Relaxed structures: Ni3CdN

In Ni3CdN, every Cd atom was replaced by Zn or In. Each began in the structure of Ni3CdN, and the atoms and the lattice relaxed within its symmetry.

Ni3CdN (Pm-3m), relaxed in PBEsol (our DFT code):
{"group": "Pm-3m", "cell": {"a": 3.797}, "sites": [["Cd", "1a", 0, 0, 0], ["N", "1b", 0.5, 0.5, 0.5], ["Ni", "3c", 0, 0.5, 0.5]]}

Ni3CdN (Pm-3m), relaxed in PBE+rVV10L (VASP):
{"group": "Pm-3m", "cell": {"a": 3.845}, "sites": [["Cd", "1a", 0, 0, 0], ["N", "1b", 0.5, 0.5, 0.5], ["Ni", "3c", 0, 0.5, 0.5]]}

Ni3ZnN (Pm-3m), relaxed in PBEsol (our DFT code):
{"group": "Pm-3m", "cell": {"a": 3.71}, "sites": [["N", "1b", 0.5, 0.5, 0.5], ["Ni", "3c", 0, 0.5, 0.5], ["Zn", "1a", 0, 0, 0]]}

Ni3ZnN (Pm-3m), relaxed in PBE+rVV10L (VASP):
{"group": "Pm-3m", "cell": {"a": 3.754}, "sites": [["N", "1b", 0.5, 0.5, 0.5], ["Ni", "3c", 0, 0.5, 0.5], ["Zn", "1a", 0, 0, 0]]}

Ni3InN (Pm-3m), relaxed in PBE+rVV10L (VASP):
{"group": "Pm-3m", "cell": {"a": 3.863}, "sites": [["In", "1a", 0, 0, 0], ["N", "1b", 0.5, 0.5, 0.5], ["Ni", "3c", 0, 0.5, 0.5]]}

Ni3InN (Pm-3m), held on the lattice of Ni3CdN, spin-polarized, relaxed in PBEsol (our DFT code):
{"group": "Pm-3m", "cell": {"a": 3.797}, "sites": [["In", "1a", 0, 0, 0], ["N", "1b", 0.5, 0.5, 0.5], ["Ni", "3c", 0, 0.5, 0.5]]}

Ni3InN (Pm-3m), held on the lattice of Ni3CdN, spin-polarized, relaxed in PBE+rVV10L (VASP):
{"group": "Pm-3m", "cell": {"a": 3.845}, "sites": [["In", "1a", 0, 0, 0], ["N", "1b", 0.5, 0.5, 0.5], ["Ni", "3c", 0, 0.5, 0.5]]}
